Relaxed structures: BAs

The amount of Te in BAs was varied, by putting it in place of one As atom in cells of 54, 32 and 16 atoms. In each cell the atoms and the lattice relaxed.

BAs (F-43m), relaxed in PBEsol+D3(BJ) (Quantum ESPRESSO):
{"group": "F-43m", "cell": {"a": 4.744}, "sites": [["As", "4a", 0, 0, 0], ["B", "4c", 0.25, 0.25, 0.25]]}

Te substituting for As in BAs (F-43m), 3.7% Te, relaxed in r2SCAN (VASP):
{"group": "F-43m", "cell": {"a": 14.414}, "sites": [["As", "16e", 0.1665, 0.1665, 0.3335], ["As", "16e", 0.1667, 0.1667, 0.6667], ["As", "24f", 0, 0, 0.3336], ["As", "48h", 0.0003, 0.1681, 0.8319], ["B", "4d", 0.25, 0.25, 0.75], ["B", "16e", 0.0833, 0.0833, 0.4167], ["B", "16e", 0.089, 0.089, 0.089], ["B", "24g", 0.0838, 0.25, 0.25], ["B", "48h", 0.0831, 0.0831, 0.7497], ["Te", "4a", 0, 0, 0]]}

Te substituting for As in BAs (F-43m), 3.7% Te, relaxed in PBEsol (VASP):
{"group": "F-43m", "cell": {"a": 14.385}, "sites": [["As", "16e", 0.1665, 0.1665, 0.3335], ["As", "16e", 0.1667, 0.1667, 0.6667], ["As", "24f", 0, 0, 0.3336], ["As", "48h", 0.0004, 0.1681, 0.8319], ["B", "4d", 0.25, 0.25, 0.75], ["B", "16e", 0.0833, 0.0833, 0.4167], ["B", "16e", 0.089, 0.089, 0.089], ["B", "24g", 0.0838, 0.25, 0.25], ["B", "48h", 0.0831, 0.0831, 0.7497], ["Te", "4a", 0, 0, 0]]}

Te substituting for As in BAs (F-43m), 3.7% Te, relaxed in LDA (CP2K):
{"group": "F-43m", "cell": {"a": 14.247}, "sites": [["As", "16e", 0.1665, 0.1665, 0.3335], ["As", "16e", 0.1667, 0.1667, 0.6667], ["As", "24f", 0, 0, 0.3336], ["As", "48h", 0.0004, 0.1681, 0.8319], ["B", "4d", 0.25, 0.25, 0.75], ["B", "16e", 0.0833, 0.0833, 0.4167], ["B", "16e", 0.0891, 0.0891, 0.0891], ["B", "24g", 0.0839, 0.25, 0.25], ["B", "48h", 0.0831, 0.0831, 0.7497], ["Te", "4a", 0, 0, 0]]}

Te substituting for As in BAs (F-43m), 6.25% Te, relaxed in r2SCAN (VASP):
{"group": "I-43m", "cell": {"a": 9.634}, "sites": [["As", "6b", 0, 0, 0.5], ["As", "24g", 0.0001, 0.2524, 0.7476], ["B", "8c", 0.1341, 0.1341, 0.1341], ["B", "24g", 0.1237, 0.1237, 0.6249], ["Te", "2a", 0, 0, 0]]}

Te substituting for As in BAs (F-43m), 6.25% Te, relaxed in PBEsol (VASP):
{"group": "I-43m", "cell": {"a": 9.613}, "sites": [["As", "6b", 0, 0, 0.5], ["As", "24g", 0.0003, 0.2524, 0.7476], ["B", "8c", 0.134, 0.134, 0.134], ["B", "24g", 0.1238, 0.1238, 0.6249], ["Te", "2a", 0, 0, 0]]}

Te substituting for As in BAs (F-43m), 6.25% Te, relaxed in LDA (CP2K):
{"group": "I-43m", "cell": {"a": 9.522}, "sites": [["As", "6b", 0, 0, 0.5], ["As", "24g", 0.0003, 0.2525, 0.7475], ["B", "8c", 0.1342, 0.1342, 0.1342], ["B", "24g", 0.1237, 0.1237, 0.6249], ["Te", "2a", 0, 0, 0]]}

Te substituting for As in BAs (F-43m), 12.5% Te, relaxed in r2SCAN (VASP):
{"group": "F-43m", "cell": {"a": 9.697}, "sites": [["As", "4b", 0, 0, 0.5], ["As", "24g", 0.0008, 0.25, 0.75], ["B", "16e", 0.1243, 0.1243, 0.6243], ["B", "16e", 0.1322, 0.1322, 0.1322], ["Te", "4a", 0, 0, 0]]}

Te substituting for As in BAs (F-43m), 12.5% Te, relaxed in PBEsol (VASP):
{"group": "F-43m", "cell": {"a": 9.675}, "sites": [["As", "4b", 0, 0, 0.5], ["As", "24g", 0.0011, 0.25, 0.75], ["B", "16e", 0.1243, 0.1243, 0.6243], ["B", "16e", 0.1322, 0.1322, 0.1322], ["Te", "4a", 0, 0, 0]]}

Te substituting for As in BAs (F-43m), 12.5% Te, relaxed in PBEsol+D3(BJ) (Quantum ESPRESSO):
{"group": "F-43m", "cell": {"a": 9.606}, "sites": [["As", "4b", 0, 0, 0.5], ["As", "24g", 0.0012, 0.25, 0.75], ["B", "16e", 0.1243, 0.1243, 0.6243], ["B", "16e", 0.1323, 0.1323, 0.1323], ["Te", "4a", 0, 0, 0]]}

Te substituting for As in BAs (F-43m), 12.5% Te, relaxed in LDA (CP2K):
{"group": "F-43m", "cell": {"a": 9.588}, "sites": [["As", "4b", 0, 0, 0.5], ["As", "24g", 0.001, 0.25, 0.75], ["B", "16e", 0.1243, 0.1243, 0.6243], ["B", "16e", 0.1324, 0.1324, 0.1324], ["Te", "4a", 0, 0, 0]]}
